Crystal record: UFe2In (Fm-3m)

UFe2In was built from UNi2In (Fm-3m) by replacing Ni by Fe.

Method
We optimised the atoms and lattice with plane-wave PBEsol in our DFT code, keeping the symmetry. For comparison we relaxed it with the machine-learned potential MACE-MPA-0 and LDA (VASP).

Computing times, on virtual CPUs of a shared AMD EPYC server
Method | k-points | One run
PBEsol (our DFT code) | 10×10×10 | 37 s on 1 CPU
LDA (VASP) | 10×10×10 | not given
r2SCAN (VASP) | 10×10×10 | not given
r2SCAN+SOC (VASP) | 10×10×10 | not given
MS0 (VASP) | 10×10×10 | not given
MACE-MPA-0 | n/a | under 1 s on 1 CPU
One run is the wall time to compute the 4-atom cell from scratch, at fixed geometry with those k-points, plus any analysis of its bands, orbitals and charges, which differs between methods.

A machine-learned potential finds that this structure, once disturbed, distorts and gains at least 148 meV per atom. Several 5f metals to which DFT gives moments, such as δ-Pu and UAl2, really have no magnetic order. Spin-orbit coupling is strong in a 5f shell, and a method leaves it out unless its name or settings say otherwise. Spin-orbit coupling splits 5f bands by about 1 eV, so the gaps, masses and densities of states of a method without it are rough. PBEsol: Without a Hubbard U, the 5f levels lie too near the Fermi level, and PBEsol's volumes for magnetic 5f compounds are typically 4 to 5% below the measured ones. LDA: Without a Hubbard U, the 5f levels lie too near the Fermi level. The Fermi velocity is from interpolated bands, which at times puts it 10 to 20% too low. The density of states is a broadened average over interpolated bands, and can be 20% or more from the value at the Fermi level itself. The spins were started parallel, and another order may lie lower.

Structure
{"space_group": "Fm-3m (No. 225)", "abc_angstrom": [6.314, 6.314, 6.314], "angles": [90, 90, 90], "sites": [["Fe", "8c", 0.25, 0.25, 0.25], ["In", "4b", 0, 0, 0.5], ["U", "4a", 0, 0, 0]]}

Stability
At 0 K, PBEsol finds it unstable, with imaginary vibration at the zone centre (down to 39i cm⁻¹). In PBEsol it is unstable against its elements.

Properties
Property | Method and value
Formation energy (eV/atom) | MACE-MPA-0 gives 0.139, LDA gives 0.101
Volume per atom (Å³) | MACE-MPA-0 gives 16.94, LDA gives 15.22
Density of states at E_F (states/eV per atom) | LDA gives 2.05
Mean Fermi velocity (10⁵ m/s) | LDA gives 1.1

The hybrid HSE06 in our DFT code has no result, as its electronic state failed the program's own checks.